TaCu2 (Fmmm)

TaCu2 was derived from TiCu2 (Cmcm) by replacing Ti by Ta.

Method
The geometry is from r2SCAN (our DFT code, 500 eV cutoff) under symmetry constraints. Values from the hybrid HSE06 (our DFT code) and PBEsol (our DFT code) follow a separate relaxation.

Computing times, on virtual CPUs of a shared AMD EPYC server
Method | k-points | One run
r2SCAN (our DFT code) | 10×10×9 | 67 s on 1 CPU
PBEsol (our DFT code) | 10×10×9 | 48 s on 1 CPU
r2SCAN+rVV10 (our DFT code) | 10×10×9 | 1.7 min on 2 CPUs
TM (VASP) | 10×10×9 | not given
HSE06 (our DFT code) | 8×8×7 | 71 s on 6 CPUs
RPA@r2SCAN (VASP) | n/a | not given
One run is the wall time to compute the 6-atom cell from scratch, at fixed geometry with those k-points, plus any analysis of its bands, orbitals and charges, which differs between methods. The RPA's time for a cell covers about twenty starts of its program, on the primitive cell and several k-meshes, which count as one run.

The cell's proportions changed by 58% as it relaxed. To within 0.02 Å, the relaxed crystal has the higher symmetry I4/mmm. In a test of crystals so near a higher symmetry, about one in twenty had stopped over 1 meV per atom short of its minimum. HSE06 tends to make a metal's bands too wide and its moments too large, so a GGA is often nearer to measurement. The density of states is a broadened average over interpolated bands, and can be 20% or more from the value at the Fermi level itself.

Structure
data_TaCu2
_symmetry_space_group_name_H-M 'Fmmm'
_symmetry_Int_Tables_number 69
_cell_length_a 3.928
_cell_length_b 3.936
_cell_length_c 10.623
_cell_angle_alpha 90
_cell_angle_beta 90
_cell_angle_gamma 90
loop_
_atom_site_label
_atom_site_fract_x
_atom_site_fract_y
_atom_site_fract_z
Ta1 0 0 0
Cu1 0 0 0.3214

Properties
Property | Method and value
Formation energy (eV/atom) | r2SCAN gives 0.108, HSE06 gives 0.165, PBEsol gives 0.094
Volume per atom (Å³) | r2SCAN gives 13.69, HSE06 gives 14.02, PBEsol gives 13.49
Bulk modulus (GPa) | PBEsol gives 184
Density of states within 0.4 eV of E_F (states/eV per atom) | r2SCAN gives 0.71, HSE06 gives 0.59, PBEsol gives 0.72
Shear modulus (GPa) | PBEsol gives 52
Debye temperature from elasticity (K) | PBEsol gives 285

It has no band gap in r2SCAN. It has none in HSE06 either. The force field EAM disagrees on the bulk modulus, giving 118 GPa.

Stability
At 0 K, r2SCAN finds no imaginary vibration at the zone centre. In r2SCAN it is unstable against its elements. The RPA's numerical error is about 5 meV per atom in a crystal with a clear gap and 15 in one without, or at times three times that, so it doesn't resolve smaller differences. In RPA@r2SCAN (VASP), at the r2SCAN geometry, this crystal's formation energy from the elements is 0.122 eV/atom.